LuY2Fe6Co3 (R-3m)

This crystal was modelled from LaY2Fe9 (R-3m) by replacing La by Lu, then replacing 33.3% of the Fe by Co in an ordered pattern.

Method
Structure relaxed by r2SCAN in the program VASP. Also run on that structure: N12 (VASP). Relaxed separately: PBEsol (VASP) and the machine-learned potential SevenNet-0.

Computing times, on virtual CPUs of a shared Intel Xeon server
Method | k-points | One run
r2SCAN (VASP) | 8×8×8 | 15 min on 16 CPUs
PBEsol (VASP) | 8×8×8 | 4.4 min on 16 CPUs
N12 (VASP) | 8×8×8 | 23 min on 8 CPUs
SevenNet-0 | n/a | under 1 s on 1 CPU
One run is the wall time to compute the 12-atom cell from scratch, at fixed geometry with those k-points, plus any analysis of its bands, orbitals and charges, which differs between methods.

r2SCAN tends to overstate a metal's moments. N12 is a nonseparable gradient functional of the Minnesota family, fitted to molecules and solids. The density of states is a broadened average over interpolated bands, and can be 20% or more from the value at the Fermi level itself. The spins were started parallel, and another order may lie lower.

Structure
The crystal is trigonal, R-3m (No. 166, hexagonal axes), with a = 5.119 Å, c = 24.172 Å. Its sites are Co 3b (0, 0, 1/2), 6c (0, 0, 0.3322); Fe 18h (0.0016, 0.5008, 0.0804); Y 6c (0, 0, 0.1417); Lu 3a (0, 0, 0).

Properties
Property | Method and value
Formation energy (eV/atom) | r2SCAN gives −0.094, PBEsol gives −0.105, SevenNet-0 gives −0.170
Spin moment per atom (μB) | r2SCAN gives 1.48, PBEsol gives 1.27, N12 gives 1.34
Volume per atom (Å³) | r2SCAN gives 15.24, PBEsol gives 14.16, SevenNet-0 gives 15.00
Bulk modulus (GPa) | SevenNet-0 gives 96
Density of states within 0.4 eV of E_F (states/eV per atom) | r2SCAN gives 0.65, PBEsol gives 1.10, N12 gives 1.11

It has no band gap in r2SCAN, and the states at the Fermi level are mainly Fe d and Co d.

Stability
At 0 K, SevenNet-0 finds no imaginary vibration in a supercell of 48 atoms. Its r2SCAN energy of mixing from LuY2Fe9 and LuY2Co9 in the R-3m structure is −43 meV/atom.